Relaxed structures: Ga2AlBP4

Biaxial strain was applied to Ga2AlBP4 in the (11-20) plane. Positive strain is tensile. The atoms and the rest of the lattice relaxed, so that the only stress is the imposed one.

Ga2AlBP4 (R3m), -0.75% biaxial strain in the (11-20) plane, relaxed in r2SCAN:
{"group": "Cm", "cell": {"a": 6.377, "b": 3.726, "c": 12.309, "beta": 99.94}, "sites": [["Al", "2a", 0.2492, 0.5, 0.2497], ["B", "2a", 0.253, 0, 0.7556], ["Ga", "2a", 0.0035, 0.5, 0.5134], ["Ga", "2a", 0.4947, 0.5, 0.9868], ["P", "2a", 0.0603, 0, 0.1787], ["P", "2a", 0.0684, 0.5, 0.7061], ["P", "2a", 0.3061, 0, 0.9167], ["P", "2a", 0.3148, 0.5, 0.443]]}

Ga2AlBP4 (R3m), -0.75% biaxial strain in the (11-20) plane, relaxed in PBEsol:
{"group": "Cm", "cell": {"a": 6.348, "b": 3.711, "c": 12.295, "beta": 99.91}, "sites": [["Al", "2a", 0.2493, 0.5, 0.2501], ["B", "2a", 0.2525, 0, 0.755], ["Ga", "2a", 0.004, 0.5, 0.5143], ["Ga", "2a", 0.4944, 0.5, 0.9864], ["P", "2a", 0.0602, 0, 0.178], ["P", "2a", 0.0688, 0.5, 0.707], ["P", "2a", 0.3056, 0, 0.9158], ["P", "2a", 0.3151, 0.5, 0.4433]]}

Ga2AlBP4 (R3m), -1.5% biaxial strain in the (11-20) plane, relaxed in r2SCAN:
{"group": "Cm", "cell": {"a": 6.329, "b": 3.744, "c": 12.215, "beta": 99.94}, "sites": [["Al", "2a", 0.2483, 0.5, 0.2496], ["B", "2a", 0.2538, 0, 0.7553], ["Ga", "2a", 0.0026, 0.5, 0.5131], ["Ga", "2a", 0.4936, 0.5, 0.9867], ["P", "2a", 0.0613, 0, 0.179], ["P", "2a", 0.0683, 0.5, 0.7062], ["P", "2a", 0.3065, 0, 0.9169], ["P", "2a", 0.3155, 0.5, 0.4432]]}

Ga2AlBP4 (R3m), -1.5% biaxial strain in the (11-20) plane, relaxed in PBEsol:
{"group": "Cm", "cell": {"a": 6.3, "b": 3.73, "c": 12.202, "beta": 99.91}, "sites": [["Al", "2a", 0.2484, 0.5, 0.25], ["B", "2a", 0.2532, 0, 0.7546], ["Ga", "2a", 0.0032, 0.5, 0.5141], ["Ga", "2a", 0.493, 0.5, 0.9863], ["P", "2a", 0.0612, 0, 0.1783], ["P", "2a", 0.0689, 0.5, 0.7071], ["P", "2a", 0.3059, 0, 0.916], ["P", "2a", 0.3162, 0.5, 0.4436]]}

Ga2AlBP4 (R3m), -2.25% biaxial strain in the (11-20) plane, relaxed in r2SCAN:
{"group": "Cm", "cell": {"a": 6.28, "b": 3.764, "c": 12.122, "beta": 99.94}, "sites": [["Al", "2a", 0.2476, 0.5, 0.2494], ["B", "2a", 0.2546, 0, 0.7549], ["Ga", "2a", 0.0017, 0.5, 0.5128], ["Ga", "2a", 0.492, 0.5, 0.9865], ["P", "2a", 0.0625, 0, 0.1794], ["P", "2a", 0.0684, 0.5, 0.7063], ["P", "2a", 0.3067, 0, 0.9172], ["P", "2a", 0.3165, 0.5, 0.4434]]}

Ga2AlBP4 (R3m), -2.25% biaxial strain in the (11-20) plane, relaxed in PBEsol:
{"group": "Cm", "cell": {"a": 6.252, "b": 3.751, "c": 12.109, "beta": 99.91}, "sites": [["Al", "2a", 0.2477, 0.5, 0.2498], ["B", "2a", 0.2538, 0, 0.7542], ["Ga", "2a", 0.0025, 0.5, 0.5138], ["Ga", "2a", 0.491, 0.5, 0.9862], ["P", "2a", 0.0626, 0, 0.1787], ["P", "2a", 0.069, 0.5, 0.7072], ["P", "2a", 0.3059, 0, 0.9163], ["P", "2a", 0.3174, 0.5, 0.4438]]}

Ga2AlBP4 (R3m), -2.25% biaxial strain in the (11-20) plane, other dimensions held, relaxed in r2SCAN:
{"group": "Cm", "cell": {"a": 6.28, "b": 3.709, "c": 12.122, "beta": 99.94}, "sites": [["Al", "2a", 0.2486, 0.5, 0.2498], ["B", "2a", 0.2532, 0, 0.7547], ["Ga", "2a", 0.003, 0.5, 0.5134], ["Ga", "2a", 0.4933, 0.5, 0.9868], ["P", "2a", 0.0613, 0, 0.1789], ["P", "2a", 0.0686, 0.5, 0.7063], ["P", "2a", 0.3061, 0, 0.9168], ["P", "2a", 0.3158, 0.5, 0.4432]]}

Ga2AlBP4 (R3m), -2.25% biaxial strain in the (11-20) plane, other dimensions held, relaxed in PBEsol:
{"group": "Cm", "cell": {"a": 6.252, "b": 3.693, "c": 12.109, "beta": 99.91}, "sites": [["Al", "2a", 0.2489, 0.5, 0.2503], ["B", "2a", 0.2526, 0, 0.7539], ["Ga", "2a", 0.0037, 0.5, 0.5144], ["Ga", "2a", 0.4927, 0.5, 0.9865], ["P", "2a", 0.0613, 0, 0.1782], ["P", "2a", 0.0691, 0.5, 0.7073], ["P", "2a", 0.3054, 0, 0.9158], ["P", "2a", 0.3163, 0.5, 0.4436]]}
